Orthorhombic HfZrSi2 from first principles

HfZrSi2 was derived from HfTiSi2 (Pmm2; itself made from TiSi by substitution) by replacing Ti by Zr.

Method
VASP relaxed the cell in PBEsol, with PBE PAW potentials (Si, Zr_sv, Hf_pv), a 450 eV cutoff, Gaussian smearing of 0.1 eV. That geometry also served for r2SCAN (VASP). A copy was also relaxed with the machine-learned potential PET-OMat-S.

Computing times, on virtual CPUs of a shared server
Method | k-points | One run
PBEsol (VASP) | 9×2×7 | 2.9 min on 4 CPUs
r2SCAN (VASP) | 9×2×7 | 4.2 min on 8 CPUs
PET-OMat-S | n/a | under 1 s on 1 CPU
One run is the wall time to compute the 16-atom cell from scratch, at fixed geometry with those k-points, plus any analysis of its bands, orbitals and charges, which differs between methods.

A machine-learned potential finds that this structure, once disturbed, distorts and gains at least 103 meV per atom. The density of states is a broadened average over interpolated bands, and can be 20% or more from the value at the Fermi level itself.

Structure
Orthorhombic, Pmm2 (No. 25), with a = 3.758 Å, b = 14.913 Å, c = 5.043 Å
Si 2g (0, 0.3628, 0.482), 2g (0, 0.1182, 0.652), 2h (1/2, 0.1355, 0.982), 2h (1/2, 0.3799, 0.148)
Zr 2h (1/2, 0.2257, 0.450), 1d (1/2, 1/2, 0.620), 1b (0, 1/2, 0.114)
Hf 2g (0, 0.2722, 0.950), 1c (1/2, 0, 0.621), 1a (0, 0, 0.129)

Properties
Property | PBEsol | PET-OMat-S | r2SCAN
Formation energy (eV/atom) | −0.629 | −0.554 | n/a
Volume per atom (Å³) | 17.66 | 18.28 | n/a
Density of states within 0.4 eV of E_F (states/eV per atom) | 0.41 | n/a | 0.36

It has no band gap in PBEsol, and the states at the Fermi level are mainly Zr d and Hf d.

Stability
At 0 K, PET-OMat-S finds it unstable, with imaginary vibration at the zone centre (down to 70i cm⁻¹).